Relaxed structures: Ga3Al4P7

One point defect at a time was put into Ga3Al4P7: Al vacancy (site 1 of 2); P-on-Al antisite (site 2 of 2); Al interstitial. The perfect cell has 28 atoms. Its lattice was held, and the atoms relaxed.

Ga3Al4P7 (R3), relaxed in r2SCAN:
{"group": "R3", "cell": {"a": 10.228, "c": 9.476}, "sites": [["Al", "3a", 0, 0, 0.571], ["Al", "9b", 0.1425, 0.7144, 0.5716], ["Ga", "9b", 0.0473, 0.2378, 0.238], ["P", "3a", 0, 0, 0.321], ["P", "9b", 0.0476, 0.2381, 0.9882], ["P", "9b", 0.1432, 0.7147, 0.3215]]}

A neutral Al vacancy (site 1 of 2) in Ga3Al4P7 (R3), 28-atom cell, spin-polarized, relaxed in r2SCAN:
27
Lattice="0 5.905 6.3174 5.1138 2.9525 -6.3174 -5.1138 2.9525 -6.3174" pbc="T T T"
Al 0 5.879 -8.566
P -2.926 3.369 -6.191
P 3.656 4.647 -6.197
P -0.007 5.907 -6.199
P -0.727 9.71 -6.211
Ga -0.725 3.787 -5.436
Al -4.38 5.066 -5.406
Ga 2.177 6.336 -5.406
Ga -1.439 7.607 -5.403
Al 1.462 10.097 -5.399
P 2.914 2.541 -3.055
P -0.738 3.782 -3.054
P 2.197 6.323 -3.052
P -4.385 5.058 -3.039
P -1.465 7.602 -3.047
P 1.461 10.103 -3.036
Al -2.177 5.489 -2.255
Ga 4.371 6.762 -2.258
Ga -1.476 1.667 -2.248
Al 1.45 4.229 -2.246
Ga -2.904 9.283 -2.244
P 1.469 4.22 0.126
P -2.187 5.474 0.109
P 0.723 8.021 0.084
Al 0.006 5.92 0.881
Al 2.904 8.438 0.875
P 0.014 5.91 3.267

A neutral Al vacancy (site 1 of 2) in Ga3Al4P7 (R3), 28-atom cell, spin-polarized, relaxed in PBEsol (doubtful):
27
Lattice="0 5.8952 6.302 5.1054 2.9476 -6.302 -5.1054 2.9476 -6.302" pbc="T T T"
Al 0.035 5.831 -8.564
P -2.92 3.353 -6.182
P 3.638 4.647 -6.188
P -0.005 5.899 -6.187
P -0.728 9.687 -6.204
Ga -0.715 3.773 -5.433
Ga 2.169 6.327 -5.353
Ga -1.434 7.592 -5.349
Al 1.456 10.078 -5.348
P 2.912 2.53 -3.048
P -0.737 3.779 -3.048
P -4.381 5.05 -3.037
P 2.08 6.443 -2.999
P -1.296 7.627 -2.991
P 1.418 9.932 -2.98
Ga -1.511 1.66 -2.261
Al 1.468 4.266 -2.26
Al -2.159 5.531 -2.268
Ga 4.31 6.737 -2.271
Ga -2.87 9.229 -2.256
P 0.715 8.011 0.013
P 1.479 4.219 0.122
P -2.189 5.462 0.105
Al 0.732 2.111 0.897
Al 0.008 5.923 0.87
Al 2.885 8.418 0.86
P 0.012 5.894 3.264

A neutral P-on-Al antisite (site 2 of 2) in Ga3Al4P7 (R3), 28-atom cell, relaxed in r2SCAN:
{"group": "R3", "cell": {"a": 10.228, "c": 18.952}, "sites": [["Al", "3a", 0, 0, 0.2852], ["Al", "9b", 0.0478, 0.2385, 0.9528], ["Al", "9b", 0.0478, 0.238, 0.4527], ["Ga", "9b", 0.1419, 0.7148, 0.2856], ["Ga", "9b", 0.1419, 0.7125, 0.7853], ["P", "3a", 0, 0, 0.1602], ["P", "3a", 0, 0, 0.6575], ["P", "3a", 0, 0, 0.7852], ["P", "9b", 0.0478, 0.2378, 0.3277], ["P", "9b", 0.0495, 0.2435, 0.8283], ["P", "9b", 0.1429, 0.7142, 0.1609], ["P", "9b", 0.1429, 0.7144, 0.6606]]}

A neutral P-on-Al antisite (site 2 of 2) in Ga3Al4P7 (R3), 28-atom cell, relaxed in PBEsol:
{"group": "R3", "cell": {"a": 10.211, "c": 18.906}, "sites": [["Al", "3a", 0, 0, 0.285], ["Al", "9b", 0.0476, 0.238, 0.9526], ["Al", "9b", 0.0483, 0.2383, 0.4527], ["Ga", "9b", 0.1416, 0.7124, 0.7853], ["Ga", "9b", 0.1421, 0.7149, 0.2859], ["P", "3a", 0, 0, 0.1599], ["P", "3a", 0, 0, 0.6583], ["P", "3a", 0, 0, 0.785], ["P", "9b", 0.0477, 0.2379, 0.3276], ["P", "9b", 0.0494, 0.2416, 0.8278], ["P", "9b", 0.1426, 0.7143, 0.6607], ["P", "9b", 0.1432, 0.7147, 0.1612]]}

A neutral Al interstitial in Ga3Al4P7 (R3), 28-atom cell, relaxed in r2SCAN:
{"group": "R3", "cell": {"a": 10.228, "c": 18.952}, "sites": [["Al", "3a", 0, 0, 0.2856], ["Al", "3a", 0, 0, 0.7762], ["Al", "3a", 0, 0, 0.9126], ["Al", "9b", 0.0498, 0.2383, 0.4547], ["Al", "9b", 0.0534, 0.2619, 0.9558], ["Ga", "9b", 0.1372, 0.7077, 0.2833], ["Ga", "9b", 0.1453, 0.7152, 0.7852], ["P", "3a", 0, 0, 0.1613], ["P", "3a", 0, 0, 0.6542], ["P", "9b", 0.0477, 0.2362, 0.8283], ["P", "9b", 0.063, 0.2383, 0.3305], ["P", "9b", 0.1425, 0.7166, 0.1598], ["P", "9b", 0.149, 0.7149, 0.6593]]}

A neutral Al interstitial in Ga3Al4P7 (R3), 28-atom cell, relaxed in PBEsol:
{"group": "R3", "cell": {"a": 10.211, "c": 18.906}, "sites": [["Al", "3a", 0, 0, 0.2858], ["Al", "3a", 0, 0, 0.7743], ["Al", "3a", 0, 0, 0.9121], ["Al", "9b", 0.0508, 0.2392, 0.4555], ["Al", "9b", 0.0551, 0.2652, 0.9566], ["Ga", "9b", 0.1352, 0.7056, 0.2828], ["Ga", "9b", 0.1463, 0.7165, 0.7849], ["P", "3a", 0, 0, 0.1613], ["P", "3a", 0, 0, 0.6522], ["P", "9b", 0.0478, 0.2346, 0.8289], ["P", "9b", 0.0668, 0.2391, 0.3312], ["P", "9b", 0.142, 0.7177, 0.1594], ["P", "9b", 0.1509, 0.7156, 0.659]]}
